Relaxed structures: Pb2Sn2S3Te

In Pb2Sn2S3Te, a fraction x of the S atoms was replaced by Se. Every composition used one cell of 8 atoms with 3 of these sites, and the atoms and the lattice relaxed.

Pb2Sn2S3Te (Cm), relaxed in vdW-DF2 (VASP):
{"group": "Cm", "cell": {"a": 14.775, "b": 4.412, "c": 7.999, "beta": 101.52}, "sites": [["Pb", "2a", 0.0074, 0, 0.9654], ["Pb", "2a", 0.2565, 0, 0.7184], ["S", "2a", 0.113, 0, 0.3988], ["S", "2a", 0.1312, 0.5, 0.9014], ["S", "2a", 0.3749, 0.5, 0.6468], ["Sn", "2a", 0.0104, 0.5, 0.4947], ["Sn", "2a", 0.2355, 0.5, 0.228], ["Te", "2a", 0.3711, 0, 0.1465]]}

Pb2Sn2S3Te (Cm), relaxed in r2SCAN+rVV10 (our DFT code):
{"group": "Cm", "cell": {"a": 14.277, "b": 4.24, "c": 7.267, "beta": 98.15}, "sites": [["Pb", "2a", 0.2511, 0.5, 0.2751], ["Pb", "2a", 0.4947, 0.5, 0.0218], ["S", "2a", 0.1156, 0, 0.3699], ["S", "2a", 0.3556, 0, 0.1033], ["S", "2a", 0.3827, 0.5, 0.6237], ["Sn", "2a", 0.0033, 0.5, 0.493], ["Sn", "2a", 0.2723, 0, 0.7528], ["Te", "2a", 0.1247, 0.5, 0.8605]]}

Pb2Sn2S3Te (Cm), relaxed in HISS (our DFT code):
{"group": "Cm", "cell": {"a": 14.26, "b": 4.227, "c": 7.572, "beta": 101.11}, "sites": [["Pb", "2a", 0.009, 0, 0.9711], ["Pb", "2a", 0.2582, 0, 0.7189], ["S", "2a", 0.1086, 0, 0.3887], ["S", "2a", 0.1341, 0.5, 0.9061], ["S", "2a", 0.3757, 0.5, 0.6451], ["Sn", "2a", 0.0094, 0.5, 0.4934], ["Sn", "2a", 0.2353, 0.5, 0.2332], ["Te", "2a", 0.3697, 0, 0.1436]]}

Pb2Sn2S3Te (Cm), relaxed in LDA (CP2K):
{"group": "Cm", "cell": {"a": 13.86, "b": 4.17, "c": 7.19, "beta": 99.21}, "sites": [["Pb", "2a", 0.2494, 0.5, 0.2735], ["Pb", "2a", 0.4939, 0.5, 0.0231], ["S", "2a", 0.1192, 0, 0.3714], ["S", "2a", 0.361, 0, 0.1099], ["S", "2a", 0.384, 0.5, 0.6195], ["Sn", "2a", 0.2686, 0, 0.7515], ["Sn", "2a", 0.4978, 0, 0.4897], ["Te", "2a", 0.126, 0.5, 0.8613]]}

Pb2Sn2SeS2Te (Cm), relaxed in PBEsol (our DFT code):
{"group": "Cm", "cell": {"a": 14.092, "b": 4.251, "c": 7.353, "beta": 99.68}, "sites": [["Pb", "2a", 0.2536, 0.5, 0.2676], ["Pb", "2a", 0.4914, 0.5, 0.0128], ["S", "2a", 0.3648, 0, 0.111], ["S", "2a", 0.3819, 0.5, 0.6229], ["Se", "2a", 0.1206, 0, 0.3787], ["Sn", "2a", 0.2676, 0, 0.7521], ["Sn", "2a", 0.4929, 0, 0.4937], ["Te", "2a", 0.1272, 0.5, 0.8611]]}

Pb2Sn2SeS2Te (Cm), relaxed in r2SCAN (our DFT code):
{"group": "Cm", "cell": {"a": 14.285, "b": 4.297, "c": 7.611, "beta": 100.47}, "sites": [["Pb", "2a", 0.0108, 0, 0.9798], ["Pb", "2a", 0.2493, 0, 0.7218], ["S", "2a", 0.1131, 0, 0.3865], ["S", "2a", 0.1345, 0.5, 0.9052], ["Se", "2a", 0.3771, 0.5, 0.6352], ["Sn", "2a", 0.0088, 0.5, 0.492], ["Sn", "2a", 0.2352, 0.5, 0.2361], ["Te", "2a", 0.3713, 0, 0.1432]]}

Pb2Sn2SeS2Te (Cm), relaxed in vdW-DF2 (VASP):
{"group": "Cm", "cell": {"a": 14.905, "b": 4.451, "c": 8.061, "beta": 101.72}, "sites": [["Pb", "2a", 0.0111, 0, 0.9749], ["Pb", "2a", 0.2504, 0, 0.7205], ["S", "2a", 0.1135, 0, 0.3962], ["S", "2a", 0.1299, 0.5, 0.9054], ["Se", "2a", 0.3744, 0.5, 0.6416], ["Sn", "2a", 0.0118, 0.5, 0.4888], ["Sn", "2a", 0.2378, 0.5, 0.2279], ["Te", "2a", 0.371, 0, 0.1448]]}

Pb2Sn2SeS2Te (Cm), relaxed in r2SCAN+rVV10 (our DFT code):
{"group": "Cm", "cell": {"a": 14.193, "b": 4.281, "c": 7.456, "beta": 99.62}, "sites": [["Pb", "2a", 0.0093, 0, 0.983], ["Pb", "2a", 0.2469, 0, 0.726], ["S", "2a", 0.1162, 0, 0.3811], ["S", "2a", 0.1369, 0.5, 0.8997], ["Se", "2a", 0.3791, 0.5, 0.6293], ["Sn", "2a", 0.006, 0.5, 0.4979], ["Sn", "2a", 0.2329, 0.5, 0.2418], ["Te", "2a", 0.3728, 0, 0.1411]]}

Pb2Sn2SeS2Te (Cm), relaxed in HISS (our DFT code):
{"group": "Cm", "cell": {"a": 14.288, "b": 4.267, "c": 7.658, "beta": 101.28}, "sites": [["Pb", "2a", 0.0116, 0, 0.9789], ["Pb", "2a", 0.2513, 0, 0.7208], ["S", "2a", 0.1109, 0, 0.3881], ["S", "2a", 0.1329, 0.5, 0.9093], ["Se", "2a", 0.3753, 0.5, 0.6389], ["Sn", "2a", 0.0106, 0.5, 0.4882], ["Sn", "2a", 0.237, 0.5, 0.2326], ["Te", "2a", 0.3704, 0, 0.1433]]}

Pb2Sn2SeS2Te (Cm), relaxed in LDA (CP2K):
{"group": "Cm", "cell": {"a": 13.912, "b": 4.205, "c": 7.287, "beta": 99.82}, "sites": [["Pb", "2a", 0.0085, 0, 0.985], ["Pb", "2a", 0.2466, 0, 0.7318], ["S", "2a", 0.1183, 0, 0.38], ["S", "2a", 0.1341, 0.5, 0.8889], ["Se", "2a", 0.3785, 0.5, 0.6249], ["Sn", "2a", 0.0075, 0.5, 0.5056], ["Sn", "2a", 0.2332, 0.5, 0.246], ["Te", "2a", 0.3733, 0, 0.1378]]}

Pb2Sn2Se2STe (Cm), relaxed in HSE06 (our DFT code):
{"group": "Cm", "cell": {"a": 14.432, "b": 4.324, "c": 7.615, "beta": 100.72}, "sites": [["Pb", "2a", 0.0064, 0, 0.9844], ["Pb", "2a", 0.2534, 0, 0.7198], ["S", "2a", 0.1132, 0, 0.3879], ["Se", "2a", 0.1312, 0.5, 0.8937], ["Se", "2a", 0.3788, 0.5, 0.6321], ["Sn", "2a", 0.011, 0.5, 0.4926], ["Sn", "2a", 0.2386, 0.5, 0.2467], ["Te", "2a", 0.3673, 0, 0.1428]]}

Pb2Sn2Se2STe (Cm), relaxed in PBEsol (our DFT code):
{"group": "Cm", "cell": {"a": 14.214, "b": 4.287, "c": 7.4, "beta": 99.77}, "sites": [["Pb", "2a", 0.2492, 0.5, 0.2721], ["Pb", "2a", 0.4956, 0.5, 0.0054], ["S", "2a", 0.3817, 0.5, 0.6238], ["Se", "2a", 0.117, 0, 0.3803], ["Se", "2a", 0.3664, 0, 0.1174], ["Sn", "2a", 0.266, 0, 0.7412], ["Sn", "2a", 0.4927, 0, 0.4971], ["Te", "2a", 0.1315, 0.5, 0.8626]]}

Pb2Sn2Se2STe (Cm), relaxed in r2SCAN (our DFT code):
{"group": "Cm", "cell": {"a": 14.454, "b": 4.329, "c": 7.644, "beta": 100.84}, "sites": [["Pb", "2a", 0.0069, 0, 0.9837], ["Pb", "2a", 0.2533, 0, 0.7187], ["S", "2a", 0.1124, 0, 0.3888], ["Se", "2a", 0.1312, 0.5, 0.8944], ["Se", "2a", 0.3785, 0.5, 0.633], ["Sn", "2a", 0.0113, 0.5, 0.4923], ["Sn", "2a", 0.2391, 0.5, 0.2457], ["Te", "2a", 0.3673, 0, 0.1435]]}

Pb2Sn2Se2STe (Cm), relaxed in r2SCAN+rVV10 (our DFT code):
{"group": "Cm", "cell": {"a": 14.329, "b": 4.313, "c": 7.505, "beta": 100.09}, "sites": [["Pb", "2a", 0.0061, 0, 0.9885], ["Pb", "2a", 0.2523, 0, 0.7218], ["S", "2a", 0.1145, 0, 0.3832], ["Se", "2a", 0.1328, 0.5, 0.89], ["Se", "2a", 0.3809, 0.5, 0.628], ["Sn", "2a", 0.009, 0.5, 0.4964], ["Sn", "2a", 0.2367, 0.5, 0.2512], ["Te", "2a", 0.3678, 0, 0.141]]}

Pb2Sn2Se3Te (Cm), relaxed in HSE06 (our DFT code):
{"group": "Cm", "cell": {"a": 14.52, "b": 4.365, "c": 7.659, "beta": 100.25}, "sites": [["Pb", "2a", 0.0052, 0, 0.9798], ["Pb", "2a", 0.2537, 0, 0.7272], ["Se", "2a", 0.116, 0, 0.385], ["Se", "2a", 0.1329, 0.5, 0.8944], ["Se", "2a", 0.3775, 0.5, 0.6319], ["Sn", "2a", 0.0038, 0.5, 0.4968], ["Sn", "2a", 0.2393, 0.5, 0.2415], ["Te", "2a", 0.3716, 0, 0.1433]]}

Pb2Sn2Se3Te (Cm), relaxed in PBEsol (our DFT code):
{"group": "Cm", "cell": {"a": 14.342, "b": 4.32, "c": 7.473, "beta": 99.86}, "sites": [["Pb", "2a", 0.2487, 0.5, 0.2645], ["Pb", "2a", 0.4963, 0.5, 0.0132], ["Se", "2a", 0.1211, 0, 0.3813], ["Se", "2a", 0.3662, 0, 0.1167], ["Se", "2a", 0.3816, 0.5, 0.6237], ["Sn", "2a", 0.2617, 0, 0.747], ["Sn", "2a", 0.4974, 0, 0.4917], ["Te", "2a", 0.1271, 0.5, 0.8619]]}

Pb2Sn2Se3Te (Cm), relaxed in r2SCAN (our DFT code):
{"group": "Cm", "cell": {"a": 14.55, "b": 4.376, "c": 7.621, "beta": 99.38}, "sites": [["Pb", "2a", 0.0027, 0, 0.9803], ["Pb", "2a", 0.2505, 0, 0.7278], ["Se", "2a", 0.1195, 0, 0.3834], ["Se", "2a", 0.1364, 0.5, 0.8946], ["Se", "2a", 0.3809, 0.5, 0.6313], ["Sn", "2a", 0.2358, 0.5, 0.242], ["Sn", "2a", 0.4998, 0, 0.4975], ["Te", "2a", 0.3743, 0, 0.1431]]}

Pb2Sn2Se3Te (Cm), relaxed in vdW-DF2 (VASP):
{"group": "Cm", "cell": {"a": 15.181, "b": 4.534, "c": 8.187, "beta": 101.67}, "sites": [["Pb", "2a", 0.0066, 0, 0.9736], ["Pb", "2a", 0.255, 0, 0.7232], ["Se", "2a", 0.1148, 0, 0.3938], ["Se", "2a", 0.1291, 0.5, 0.8987], ["Se", "2a", 0.3742, 0.5, 0.6422], ["Sn", "2a", 0.0071, 0.5, 0.4899], ["Sn", "2a", 0.2427, 0.5, 0.2323], ["Te", "2a", 0.3706, 0, 0.1464]]}

Pb2Sn2Se3Te (Cm), relaxed in r2SCAN+rVV10 (our DFT code):
{"group": "Cm", "cell": {"a": 14.448, "b": 4.351, "c": 7.546, "beta": 99.6}, "sites": [["Pb", "2a", 0.0035, 0, 0.9828], ["Pb", "2a", 0.251, 0, 0.7307], ["Se", "2a", 0.1185, 0, 0.3806], ["Se", "2a", 0.1355, 0.5, 0.8906], ["Se", "2a", 0.3799, 0.5, 0.6265], ["Sn", "2a", 0.0009, 0.5, 0.5016], ["Sn", "2a", 0.2371, 0.5, 0.2463], ["Te", "2a", 0.3735, 0, 0.141]]}

Pb2Sn2Se3Te (Cm), relaxed in HISS (our DFT code):
{"group": "Cm", "cell": {"a": 14.52, "b": 4.345, "c": 7.725, "beta": 101.01}, "sites": [["Pb", "2a", 0.0065, 0, 0.9773], ["Pb", "2a", 0.2552, 0, 0.7246], ["Se", "2a", 0.1137, 0, 0.3879], ["Se", "2a", 0.1316, 0.5, 0.8985], ["Se", "2a", 0.3757, 0.5, 0.637], ["Sn", "2a", 0.0057, 0.5, 0.4926], ["Sn", "2a", 0.2412, 0.5, 0.2373], ["Te", "2a", 0.3704, 0, 0.1447]]}

Pb2Sn2Se3Te (Cm), relaxed in LDA (CP2K):
{"group": "Cm", "cell": {"a": 14.168, "b": 4.271, "c": 7.398, "beta": 99.84}, "sites": [["Pb", "2a", 0.2494, 0.5, 0.2658], ["Pb", "2a", 0.4964, 0.5, 0.0159], ["Se", "2a", 0.1214, 0, 0.3763], ["Se", "2a", 0.3663, 0, 0.1154], ["Se", "2a", 0.381, 0.5, 0.621], ["Sn", "2a", 0.2616, 0, 0.7497], ["Sn", "2a", 0.4978, 0, 0.4933], ["Te", "2a", 0.1262, 0.5, 0.8626]]}
